Relaxed structures: CrRu2MoN4

In CrRu2MoN4, every Cr atom was replaced by Al, Ti or V. Each began in the structure of CrRu2MoN4, and the atoms and the lattice relaxed within its symmetry.

CrRu2MoN4 (P3m1), unstable to distortion according to a learned potential, relaxed in PBEsol (VASP):
{"group": "P3m1", "cell": {"a": 2.743, "c": 11.396}, "sites": [["Cr", "1a", 0, 0, 0.2487], ["Mo", "1a", 0, 0, 0.0099], ["N", "1b", "1/3", "2/3", 0.1408], ["N", "1b", "1/3", "2/3", 0.3513], ["N", "1c", "2/3", "1/3", 0.6046], ["N", "1c", "2/3", "1/3", 0.8874], ["Ru", "1a", 0, 0, 0.4948], ["Ru", "1a", 0, 0, 0.7626]]}

AlRu2MoN4 (P3m1), unstable to distortion according to a learned potential, relaxed in PBEsol (VASP):
{"group": "P3m1", "cell": {"a": 2.926, "c": 10.849}, "sites": [["Al", "1a", 0, 0, 0.268], ["Mo", "1a", 0, 0, 0.0068], ["N", "1b", "1/3", "2/3", 0.123], ["N", "1b", "1/3", "2/3", 0.3552], ["N", "1c", "2/3", "1/3", 0.5926], ["N", "1c", "2/3", "1/3", 0.8744], ["Ru", "1a", 0, 0, 0.5164], ["Ru", "1a", 0, 0, 0.7638]]}

TiRu2MoN4 (P3m1), unstable to distortion according to a learned potential, relaxed in r2SCAN (VASP):
{"group": "P3m1", "cell": {"a": 2.906, "c": 11.083}, "sites": [["Mo", "1a", 0, 0, 0.0064], ["N", "1b", "1/3", "2/3", 0.126], ["N", "1b", "1/3", "2/3", 0.3619], ["N", "1c", "2/3", "1/3", 0.6028], ["N", "1c", "2/3", "1/3", 0.8687], ["Ru", "1a", 0, 0, 0.5031], ["Ru", "1a", 0, 0, 0.769], ["Ti", "1a", 0, 0, 0.2622]]}

VRu2MoN4 (P3m1), unstable to distortion according to a learned potential, relaxed in PBEsol (VASP):
{"group": "P3m1", "cell": {"a": 2.783, "c": 11.199}, "sites": [["Mo", "1a", 0, 0, 0.0072], ["N", "1b", "1/3", "2/3", 0.1394], ["N", "1b", "1/3", "2/3", 0.3576], ["N", "1c", "2/3", "1/3", 0.6056], ["N", "1c", "2/3", "1/3", 0.8863], ["Ru", "1a", 0, 0, 0.4955], ["Ru", "1a", 0, 0, 0.7553], ["V", "1a", 0, 0, 0.2531]]}

AlRu2MoN4 (P3m1), held on the lattice of CrRu2MoN4, relaxed in r2SCAN (VASP):
{"group": "P3m1", "cell": {"a": 2.766, "c": 11.542}, "sites": [["Al", "1a", 0, 0, 0.2601], ["Mo", "1a", 0, 0, 0.0151], ["N", "1b", "1/3", "2/3", 0.1346], ["N", "1b", "1/3", "2/3", 0.3513], ["N", "1c", "2/3", "1/3", 0.6009], ["N", "1c", "2/3", "1/3", 0.8759], ["Ru", "1a", 0, 0, 0.4938], ["Ru", "1a", 0, 0, 0.7683]]}

AlRu2MoN4 (P3m1), held on the lattice of CrRu2MoN4, relaxed in PBEsol (VASP):
{"group": "P3m1", "cell": {"a": 2.743, "c": 11.395}, "sites": [["Al", "1a", 0, 0, 0.2577], ["Mo", "1a", 0, 0, 0.0124], ["N", "1b", "1/3", "2/3", 0.134], ["N", "1b", "1/3", "2/3", 0.3556], ["N", "1c", "2/3", "1/3", 0.6044], ["N", "1c", "2/3", "1/3", 0.8772], ["Ru", "1a", 0, 0, 0.4939], ["Ru", "1a", 0, 0, 0.7648]]}
